Relaxed structures: Ti5Mo4Fe

In Ti5Mo4Fe, every Fe atom was replaced by Ni or Cu. Each began in the structure of Ti5Mo4Fe, and the atoms and the lattice relaxed within its symmetry.

Ti5Mo4Fe (P4/mmm), relaxed in r2SCAN (VASP):
{"group": "P4/mmm", "cell": {"a": 3.09, "c": 15.897}, "sites": [["Fe", "1d", 0.5, 0.5, 0.5], ["Mo", "2h", 0.5, 0.5, 0.1026], ["Mo", "2h", 0.5, 0.5, 0.3057], ["Ti", "1a", 0, 0, 0], ["Ti", "2g", 0, 0, 0.2054], ["Ti", "2g", 0, 0, 0.409]]}

Ti5Mo4Ni (P4/mmm), relaxed in PBEsol (GPAW):
{"group": "P4/mmm", "cell": {"a": 3.109, "c": 15.368}, "sites": [["Mo", "2h", 0.5, 0.5, 0.1013], ["Mo", "2h", 0.5, 0.5, 0.3068], ["Ni", "1d", 0.5, 0.5, 0.5], ["Ti", "1a", 0, 0, 0], ["Ti", "2g", 0, 0, 0.2059], ["Ti", "2g", 0, 0, 0.4049]]}

Ti5Mo4Cu (P4/mmm), relaxed in PBEsol (GPAW):
{"group": "P4/mmm", "cell": {"a": 3.137, "c": 15.311}, "sites": [["Cu", "1d", 0.5, 0.5, 0.5], ["Mo", "2h", 0.5, 0.5, 0.1005], ["Mo", "2h", 0.5, 0.5, 0.3061], ["Ti", "1a", 0, 0, 0], ["Ti", "2g", 0, 0, 0.2046], ["Ti", "2g", 0, 0, 0.4002]]}
